Relaxed structures: GaInAsBi

Films of GaInAsBi with (11-20) faces were cut to different thicknesses. Each has the bulk's composition, and bare surfaces. Indices refer to the conventional cell of the ordered crystal (P3m1). The in-plane lattice was held at the bulk's, and all atoms relaxed.

The (11-20) surface of GaInAsBi (P3m1), 4.3 Å film, relaxed in LDA (VASP):
8
Lattice="7.1351 0 0 0 7.5045 0 0 0 15.167" pbc="T T F"
Bi 6.213 1.121 6.108
As 2.411 6.387 6.344
In 3.618 0.984 7.273
Ga 0.23 6.518 7.309
Ga 0.23 2.765 7.858
In 3.618 4.736 7.894
As 2.411 2.635 8.823
Bi 6.213 4.873 9.059

The (11-20) surface of GaInAsBi (P3m1), 6.5 Å film, relaxed in LDA (VASP):
12
Lattice="7.1351 0 0 0 7.5045 0 0 0 17.334" pbc="T T F"
Bi 6.348 1.456 6.183
As 2.512 6.146 6.344
In 3.651 0.892 6.94
Ga 0.251 6.624 6.975
Ga 0.011 2.266 8.667
As 2.475 2.522 8.667
Bi 6.173 4.885 8.667
In 3.233 5.117 8.667
In 3.651 0.892 10.394
Ga 0.251 6.624 10.359
As 2.512 6.146 10.99
Bi 6.348 1.456 11.151

The (11-20) surface of GaInAsBi (P3m1), 8.7 Å film, relaxed in LDA (VASP):
16
Lattice="7.1351 0 0 0 7.5045 0 0 0 19.501" pbc="T T F"
Bi 6.343 1.407 6.122
As 2.534 6.192 6.401
In 3.713 0.887 7.078
Ga 0.288 6.665 7.061
Ga 0.037 2.358 8.526
In 3.317 5.056 8.623
As 2.488 2.533 8.678
Bi 6.224 4.92 8.713
Bi 6.224 1.168 10.788
As 2.488 6.285 10.823
In 3.317 1.304 10.878
Ga 0.037 6.11 10.974
Ga 0.288 2.913 12.44
In 3.713 4.639 12.423
As 2.534 2.44 13.1
Bi 6.343 5.159 13.379
